Computed properties of Na3In3Se2S4 (C2/m)

This crystal was derived from NaInSe2 (P-3m1) by replacing 66.7% of the Se by S in an ordered pattern.

The geometry is from r2SCAN (our DFT code, 500 eV cutoff) under symmetry constraints. Single-point runs followed with the hybrid HSE06 (VASP). Values from PBEsol (our DFT code) and the machine-learned potential PET-OMAD-S follow a separate relaxation.

Computing times, on virtual CPUs of a shared Intel Xeon server
Method | k-points | One run
r2SCAN (our DFT code) | 5×5×4 | 2.1 min on 2 CPUs
PBEsol (our DFT code) | 5×5×4 | 2.8 min on 1 CPU
r2SCAN+rVV10 (our DFT code) | 5×5×4 | 1.9 min on 4 CPUs
HSE06 (VASP) | 3×3×2 | not given
DD-r2SCANH (our DFT code) | 3×3×2 | 3.7 min on 2 CPUs
PET-OMAD-S | n/a | under 1 s on 1 CPU
One run is the wall time to compute the 12-atom cell from scratch, at fixed geometry with those k-points, plus any analysis of its bands, orbitals and charges, which differs between methods. One run of DD-r2SCANH (our DFT code) leaves out the run for its permittivity.

The formation energy's elemental references include the S8 molecule.

Property | r2SCAN | HSE06 | PBEsol | PET-OMAD-S
Band gap (eV) | 2.22 | 2.58 | 1.58 | n/a
Formation energy (eV/atom) | −1.065 | n/a | −0.865 | −0.857
Volume per atom (Å³) | 22.16 | n/a | 21.88 | 21.96
Mean static permittivity | 14.0 | n/a | 15.0 | n/a
Bulk modulus (GPa) | n/a | n/a | 47 | 45
Harmonic-mean electron mass (m_e) | n/a | n/a | 0.158 | n/a

In r2SCAN the gap is indirect; the valence edge is mainly S p and Se p.

At 0 K, r2SCAN finds no imaginary vibration at the zone centre. Its r2SCAN energy of mixing from NaInSe2 and NaInS2 in the P-3m1 structure is +6 meV/atom.

{"space_group": "C2/m (No. 12)", "abc_angstrom": [6.681, 11.589, 6.868], "angles": [90, 90.2, 90], "sites": [["Na", "4g", 0, 0.177, 0], ["Na", "2b", 0, 0.5, 0], ["S", "8j", 0.1667, 0.3337, 0.2849], ["Se", "4i", 0.1646, 0, 0.2729], ["In", "4h", 0, 0.1726, 0.5], ["In", "2d", 0, 0.5, 0.5]]}